Hg2Ge2SeO (P21/m)

Hg2Ge2SeO was modelled from HgGeS (P21/m) by making a 1 + 1 superlattice of S and Se (100) planes (on the ordered crystal's own axes), then rearranging the Se and S atoms into a pattern of space group P21/m, then replacing S by O.

We optimised the atoms and lattice with plane-wave PBEsol in VASP, keeping the symmetry. We then ran the hybrid HSE06 (VASP) and TASK (GPAW) on the result.

Computing times, on virtual CPUs of a shared Intel Xeon server
Method | k-points | One run
PBEsol (VASP) | 4×5×4 | not given
TASK (GPAW) | 4×5×4 | 10 min on 8 CPUs
HSE06 (VASP) | 2×3×2 | not given
One run is the wall time to compute the 12-atom cell from scratch, at fixed geometry with those k-points, plus any analysis of its bands, orbitals and charges, which differs between methods.

The cell's proportions changed by 30% as it relaxed. A machine-learned potential finds that this structure, once disturbed, distorts and gains at least 73 meV per atom. Spin-orbit coupling is left out of the properties listed below, though the crystal holds Hg. Optical values are for the mean permittivity over polarisations, from direct transitions, broadened by 0.1 eV or more, and lack excitons, local fields and phonons. They have a k-mesh of their own (6×8×6), which can leave them a few per cent off. For HSE06 they come from the transitions of PBEsol, all moved by the difference between the direct gaps, which can jump by a few tenths of an eV where that gap changes its k-point or its bands. The onset of absorption is not the band gap. In tests on known crystals, it was typically 23% too low in PBEsol and 8% too low in r2SCAN, but 9% too high with the hybrid HSE06. In tests on known crystals, the index and extinction at 193 nm were typically 0.1 off, and at times 0.6. A method whose gap is too narrow can find absorption in a crystal that is really transparent at that wavelength. TASK is a meta-GGA for band gaps, whose exchange depends strongly on the kinetic energy density, with LDA correlation.

The crystal is monoclinic, P21/m (No. 11), with a = 6.462 Å, b = 5.348 Å, c = 8.065 Å, β = 90.0°. Its sites are Se 2e (0.373, 1/4, 0.640); O 2e (0.124, 3/4, 0.470); Ge 2e (0.633, 1/4, 0.390), 2e (0.116, 1/4, 0.404); Hg 2e (0.373, 1/4, 0.045), 2e (0.874, 1/4, 0.060).

Property | PBEsol | HSE06 | TASK
Band gap (eV) | 0.15 | 0.38 | 0.72
Formation energy (eV/atom) | −0.320 | n/a | n/a
Volume per atom (Å³) | 23.23 | n/a | n/a
Onset of strong absorption (10 per μm), in eV | 0.94 | 1.20 | n/a
Reflectance at 589 nm (%) | 56.1 | 56.2 | n/a
Refractive index at 589 nm | 3.49 | 4.92 | n/a
Extinction coefficient at 193 nm | 1.66 | 1.78 | n/a